Monoclinic PdAu3Sn6 from first principles

The starting structure is a calculated one from the Alexandria database (agm006030470).

PBEsol: plane-wave DFT, gave the structure
HSE06: hybrid DFT, at the PBEsol geometry
MACE-MPA-0: machine-learned potential, relaxed for itself

Computing times, on virtual CPUs of a shared AMD EPYC server
Method | k-points | One run
PBEsol | 5×5×3 | 90 s on 2 CPUs
r2SCAN | 5×5×3 | 79 s on 2 CPUs
HSE06 | 5×5×3 | 87 s on 12 CPUs
MACE-MPA-0 | n/a | under 1 s on 1 CPU
One run is the wall time to compute the 20-atom cell from scratch, at fixed geometry with those k-points, plus any analysis of its bands, orbitals and charges, which differs between methods.

PBEsol: This metal's shear constants change too much with the k-mesh or smearing to give. HSE06 tends to make a metal's bands too wide and its moments too large, so a GGA is often nearer to measurement. The density of states is a broadened average over interpolated bands, and can be 20% or more from the value at the Fermi level itself.

The crystal is monoclinic (P21/c). Its primitive cell in fractional coordinates:
a, b, c = 7.21, 6.489, 11.851 Å; α, β, γ = 90°, 125.71°, 90°
Pd 0 0.5 0.5
Pd 0 0 0
Sn 0.0832 0.6491 0.9179
Sn 0.9168 0.3509 0.0821
Sn 0.9168 0.1491 0.5821
Sn 0.0832 0.8509 0.4179
Sn 0.2583 0.1243 0.9106
Sn 0.7417 0.8757 0.0894
Sn 0.7417 0.6243 0.5894
Sn 0.2583 0.3757 0.4106
Sn 0.4114 0.067 0.242
Sn 0.5886 0.933 0.758
Sn 0.5886 0.567 0.258
Sn 0.4114 0.433 0.742
Au 0.5 0.5 0
Au 0.5 0 0.5
Au 0.1941 0.6927 0.223
Au 0.8059 0.3073 0.777
Au 0.8059 0.1927 0.277
Au 0.1941 0.8073 0.723

Property | Method and value
Formation energy (eV/atom) | PBEsol gives −0.237, MACE-MPA-0 gives −0.208
Volume per atom (Å³) | PBEsol gives 22.51, MACE-MPA-0 gives 23.80
Bulk modulus (GPa) | PBEsol gives 78, MACE-MPA-0 gives 57
Density of states within 0.4 eV of E_F (states/eV per atom) | PBEsol gives 0.38, HSE06 gives 0.31

It has no band gap in PBEsol. It has none in HSE06 either.

At 0 K, PBEsol finds no imaginary vibration at the zone centre.